Lu3Sc3Ru4Al2 (I4/mmm)

This crystal was modelled from Sc3Ru2Al (P4/mmm) by replacing 50% of the Sc by Lu in an ordered pattern.

Method
We optimised the atoms and lattice with plane-wave r2SCAN in VASP, keeping the symmetry. We then ran OFR2 (VASP) on the result. For comparison we relaxed it with PBEsol (GPAW) and the machine-learned potential PET-OMAD-S.

Computing times, on virtual CPUs of a shared Intel Xeon server
Method | k-points | One run
r2SCAN (VASP) | 7×7×7 | not given
PBEsol (GPAW) | 7×7×7 | 14 min on 8 CPUs
OFR2 (VASP) | 7×7×7 | not given
r2SCAN+rVV10 (VASP) | 7×7×7 | not given
PET-OMAD-S | n/a | under 1 s on 1 CPU
One run is the wall time to compute the 12-atom cell from scratch, at fixed geometry with those k-points, plus any analysis of its bands, orbitals and charges, which differs between methods.

OFR2 is an orbital-free form of r2SCAN, made for metals, which takes the density's Laplacian in place of the kinetic energy density. The density of states is a broadened average over interpolated bands, and can be 20% or more from the value at the Fermi level itself.

Structure
The crystal is tetragonal (I4/mmm). Its primitive cell in extended XYZ format, in Å:
12
Lattice="-3.3282 3.3282 0 -3.3282 -3.3282 0 3.3282 0 10.0032" pbc="T T T"
Al -1.664 -1.664 5.002
Al -1.664 1.664 5.002
Sc 0 0 0
Sc -3.328 0 3.125
Sc 0 0 6.878
Lu -3.328 0 0
Lu 0 0 3.161
Lu -3.328 0 6.843
Ru -1.664 -1.664 1.661
Ru -1.664 1.664 1.661
Ru -1.664 -1.664 8.342
Ru -1.664 1.664 8.342

Properties
Formation energy (eV/atom): r2SCAN gives −0.566, PBEsol gives −0.489, PET-OMAD-S gives −0.487
Volume per atom (Å³): r2SCAN gives 18.47, PBEsol gives 17.96, PET-OMAD-S gives 17.94
Bulk modulus (GPa): PET-OMAD-S gives 108
Density of states within 0.4 eV of E_F (states/eV per atom): r2SCAN gives 0.47, PBEsol gives 0.52, OFR2 gives 0.52

It has no band gap in r2SCAN.

Stability
At 0 K, PET-OMAD-S finds no imaginary vibration in a supercell of 48 atoms. Its r2SCAN energy of mixing from Sc3Ru2Al and Lu3Ru2Al in the P4/mmm structure is +12 meV/atom.